WHfS4 (Cmmm)

This crystal was derived from SnGeO4 (Cmmm; itself made from SnO2 by substitution) by replacing Ge by Hf, then replacing O by S, then replacing Sn by W.

How was it computed?
Structure relaxed by PBEsol in the program VASP. Relaxed separately: the machine-learned potential PET-OMAD-S.

Computing times, on virtual CPUs of a shared server
Method | k-points | One run
PBEsol (VASP) | 6×6×10 | 92 s on 1 CPU
r2SCAN+rVV10 (VASP) | 6×6×10 | 7.2 min on 1 CPU
PET-OMAD-S | n/a | under 1 s on 1 CPU
One run is the wall time to compute the 6-atom cell from scratch, at fixed geometry with those k-points, plus any analysis of its bands, orbitals and charges, which differs between methods.

A machine-learned potential finds that this structure, once disturbed, distorts and gains at least 62 meV per atom. The density of states is a broadened average over interpolated bands, and can be 20% or more from the value at the Fermi level itself. The formation energy's elemental references include the S8 molecule.

Where are the atoms?
The crystal is orthorhombic (Cmmm). Its primitive cell in extended XYZ format, in Å:
6
Lattice="4.2493 -4.1977 0 4.2493 4.1977 0 0 0 3.3575" pbc="T T T"
S 1.683 0 1.679
S 6.815 0 1.679
S 4.249 -1.79 0
S 4.249 1.79 0
Hf 4.249 0 1.679
W 0 0 0

What does the calculation predict?
Formation energy (eV/atom): PBEsol gives −0.882, PET-OMAD-S gives −0.905
Volume per atom (Å³): PBEsol gives 19.96, PET-OMAD-S gives 19.90
Bulk modulus (GPa): PET-OMAD-S gives 112
Density of states at E_F (states/eV per atom): PBEsol gives 0.66

It has no band gap in PBEsol, and the states at the Fermi level are mainly W d and S p.

What is known of its stability?
At 0 K, PET-OMAD-S finds it unstable, with imaginary vibration in a supercell of 12 atoms (down to 159i cm⁻¹).